Magnetic moments of Ti6Ni16Si7 (Fm-3m)

The starting structure is Materials Project mp-3337.

VASP relaxed the atoms and the lattice in PBE, with PBE PAW potentials (Si, Ti_pv, Ni_pv), a 520 eV cutoff, Gaussian smearing of 0.1 eV and 4×4×4 k-points along the computed cell's own vectors. The spins are collinear and spin–orbit coupling is left out, so no moment has an orbital part. An atom's moment is the part within a sphere round it, so the atoms' moments needn't add up to the cell's.

Computing times, on virtual CPUs of a shared Intel Xeon server
Method | k-points | Work | Runs | Total CPU time
PBE (VASP) | 4×4×4 | 1 cell of 29 atoms, relaxed | 2 | 92 min
A total includes any relaxation, mostly from another method's geometry, and further runs for band edges, spin states, other properties or references, whose cells and meshes can differ.

The PBE formation energy is against the pure elements, each relaxed by the same method, and has no fitted corrections. In a test on known compounds, such values lay typically 0.05 eV per atom from measured enthalpies, and over 0.18 in one case of ten. It doesn't show whether the crystal is stable against other compounds.

Net spin moment of the 29-atom cell: PBE gives 0.00 μB
Formation energy: PBE gives −0.703 eV/atom
Volume: PBE gives 12.01 Å³ per atom

In PBE the state given has no atom with a moment of 0.1 μB or more, and no gap or one of under 0.1 eV. Its spins started with sizes of 1.5 μB on Ni. The crystal was relaxed from a start with parallel spins. No antiparallel start was tried, and one might keep its moments. The relaxation kept the symmetry of the atoms and their starting spins. Any distortions of under 0.02 Å were then averaged out.

The crystal is cubic, Fm-3m (No. 225), with a = 11.168 Å. These and the sites are of the conventional cell, and the computed one has 29 atoms.

Element | Site | Position | Spin moment in PBE (μB)
Si | 4a | 0, 0, 0 | 0.00
Si | 24d | 0, 1/4, 1/4 | 0.00
Ti | 24e | 0, 0, 0.2988 | 0.00
Ni | 32f | 0.1656, 0.1656, 0.3344 | 0.00
Ni | 32f | 0.1177, 0.1177, 0.1177 | 0.00

The measured lattice constant a is 11.2566 Å (Holman et al., 2007), while PBE gives 11.168 Å.